Relaxed structures: Bi2O2Te

The amount of H in Bi2O2Te was varied, by putting it in place of one O atom in cells of 25 and 10 atoms. In each cell the atoms and the lattice relaxed.

H substituting for O in Bi2O2Te (I4/mmm), 10% H, relaxed in PBEsol:
25
Lattice="7.9483 -3.9734 0.0008 3.9741 7.9467 -0.0008 -5.9609 -1.9874 6.2927" pbc="T T T"
Te 3.978 0.021 0.017
Te 3.961 7.927 0.016
Bi 2.005 -1.985 1.909
Bi 5.958 -1.987 1.905
Bi 1.962 1.984 1.909
Bi 5.881 1.975 1.881
Bi 2.059 5.969 1.881
O 0 -1.997 3.129
O -2.002 -0.011 3.14
O 1.983 0 3.144
O 5.969 0.01 3.141
O 3.967 1.996 3.129
H 7.944 1.99 3.148
O 1.973 3.984 3.148
O 5.968 3.961 3.147
O 3.98 -1.985 3.159
O -0.014 1.983 3.159
Bi 3.961 -3.902 4.403
Bi -0.001 -0.022 4.379
Bi 3.968 0.021 4.379
Bi 0.006 3.898 4.405
Bi 3.971 3.973 4.383
Te 2.005 -1.997 6.271
Te -1.991 1.986 6.29
Te 1.962 1.993 6.271

H substituting for O in Bi2O2Te (I4/mmm), 25% H, relaxed in PBEsol:
10
Lattice="-4.0084 -4.0084 0 -3.9531 3.9531 0 -1.9766 1.9766 -6.2401" pbc="T T T"
Bi -3.946 -0.021 -4.373
Bi -3.988 3.947 -4.373
O -3.995 -2.018 -3.12
H -5.971 -0.041 -3.12
O -1.99 -0.014 -3.12
O -3.967 1.963 -3.12
Bi -1.983 1.942 -1.867
Bi -5.951 1.984 -1.867
Te -3.974 -0.021 0
Te -0.006 -0.006 0

H substituting for O in Bi2O2Te (I4/mmm), 25% H, relaxed in r2SCAN:
10
Lattice="-4.0517 -4.0517 0 -3.9745 3.9745 0 -1.9872 1.9872 -6.3103" pbc="T T T"
Bi -3.971 -0.03 -4.398
Bi -4.017 3.966 -4.398
O -4.032 -2.045 -3.155
H -6.02 -0.058 -3.155
O -2.007 -0.019 -3.155
O -3.994 1.968 -3.155
Bi -1.996 1.945 -1.912
Bi -5.992 1.991 -1.912
Te -4.002 -0.028 0
Te -0.011 -0.011 0
